HfSn2SiO8 (Pmmn)

HfSn2SiO8 was modelled from Sn3SiO8 (Imm2; itself made from SnO2 by substitution) by replacing 33.3% of the Sn by Hf in an ordered pattern, then rearranging the Si and Sn atoms into a pattern of space group Pmmn.

Structure relaxed by HSE06 in the program VASP. Also run on that structure: r2SCAN-L (VASP). Relaxed separately: r2SCAN (VASP) and the machine-learned potential SevenNet-0.

Computing times, on virtual CPUs of a shared Intel Xeon server
Method | k-points | One run
HSE06 (VASP) | 2×2×2 | 19 min on 16 CPUs
r2SCAN (VASP) | 3×3×3 | 3.3 min on 4 CPUs
mBJ (VASP) | 3×3×3 | 6 min on 2 CPUs
r2SCAN-L (VASP) | 3×3×3 | 3.9 min on 2 CPUs
SevenNet-0 | n/a | 1.1 s on 1 CPU
One run is the wall time to compute the 24-atom cell from scratch, at fixed geometry with those k-points, plus any analysis of its bands, orbitals and charges, which differs between methods. Semilocal runs correct the energies, forces and stresses of HSE06 (VASP) for a coarse k-mesh, and a single run's time leaves them out.

r2SCAN-L is an orbital-free form of r2SCAN, which takes the density's Laplacian in place of the kinetic energy density. r2SCAN-L typically makes a semiconductor's gap 0.8 eV too narrow. The HSE06 k-mesh is coarse, which can put its gap about 0.1 eV off.

Orthorhombic, Pmmn (No. 59, origin choice 1), with a = 6.531 Å, b = 6.555 Å, c = 6.147 Å
O 4f (0.193, 0, 0.496), 4f (0.221, 0, 0.996), 4e (0, 0.316, 0.782), 4e (0, 0.316, 0.224)
Sn 2a (0, 0, 0.236), 2b (1/2, 0, 0.497)
Hf 2a (0, 0, 0.761)
Si 2b (1/2, 0, 0.001)

Hf has 6 O at 2.04 to 2.07 Å; Si has 6 O at 1.80 to 1.84 Å; Sn has 6 O at 2.01 to 2.10 Å.

Property | HSE06 | r2SCAN | SevenNet-0 | r2SCAN-L
Band gap (eV) | 3.82 | 2.64 | n/a | 2.35
Formation energy (eV/atom) | −2.403 | −2.560 | −2.314 | n/a
Volume per atom (Å³) | 10.97 | 11.04 | 11.37 | n/a
Bulk modulus (GPa) | n/a | n/a | 203 | n/a
Harmonic-mean electron mass (m_e) | n/a | 0.317 | n/a | 0.320
Harmonic-mean hole mass (m_e) | n/a | 1.71 | n/a | 1.77

In HSE06 the gap is direct in this ordered cell; the valence edge is mainly O p; the conduction edge is mainly Sn s and O s.

At 0 K, SevenNet-0 finds no imaginary vibration at the zone centre.